Computed properties of KCuInGaTe4 (I-4)

KCuInGaTe4 was derived from AgCuInGaTe4 (I-4) by replacing Ag by K.

Structure relaxed by r2SCAN in our DFT code. Relaxed separately: the hybrid HSE06 (our DFT code), PBEsol (our DFT code) and r2SCAN+rVV10+SOC (our DFT code).

Computing times, on virtual CPUs of a shared AMD EPYC server
Method | k-points | One run
r2SCAN (our DFT code) | 6×6×6 | 2.4 min on 1 CPU
PBEsol (our DFT code) | 6×6×6 | 88 s on 1 CPU
r2SCAN+rVV10+SOC (our DFT code) | 6×6×6 | 2 min on 2 CPUs
HSE06 (our DFT code) | 3×3×3 | 50 s on 2 CPUs
HISS+SOC (our DFT code) | 3×3×3 | 3.8 min on 4 CPUs
One run is the wall time to compute the 8-atom cell from scratch, at fixed geometry with those k-points, plus any analysis of its bands, orbitals and charges, which differs between methods. Semilocal runs correct the energies, forces and stresses of HSE06 (our DFT code) and HISS+SOC (our DFT code) for a coarse k-mesh, and a single run's time leaves them out.

The cell's proportions changed by 43% as it relaxed. The HSE06 k-mesh is coarse, which can put its gap about 0.05 eV off.

Property | r2SCAN | HSE06 | PBEsol | r2SCAN+rVV10+SOC
Band gap (eV) | 0.19 | 1.00 | 0.00 | 0.00
Formation energy (eV/atom) | −0.477 | −0.509 | −0.313 | −0.443
Volume per atom (Å³) | 33.58 | 34.52 | 31.97 | 31.70
Harmonic-mean electron mass (m_e) | n/a | 0.118 | n/a | n/a
Harmonic-mean hole mass (m_e) | n/a | 0.42 | n/a | n/a
Highest TO phonon at Γ (cm⁻¹) | 209 | n/a | 212 | n/a

The r2SCAN gap is so narrow that the bands may be crossed or inverted. Local-orbital vdW-DF-cx in the program SIESTA has no result, as it relaxes the crystal to another structure.

At 0 K, r2SCAN finds no imaginary vibration at the zone centre, though PBEsol finds a vibration that is very soft or unstable.

Tetragonal, I-4 (No. 82), with a = 7.123 Å, c = 10.589 Å
Cu 2d (1/2, 0, 1/4)
Ga 2b (0, 0, 1/2)
K 2a (0, 0, 0)
In 2c (0, 1/2, 1/4)
Te 8g (0.301, 0.279, 0.1439)

K has 4 Te at 3.30 Å; In has 4 Te at 2.89 Å; Ga has 4 Te at 2.61 Å.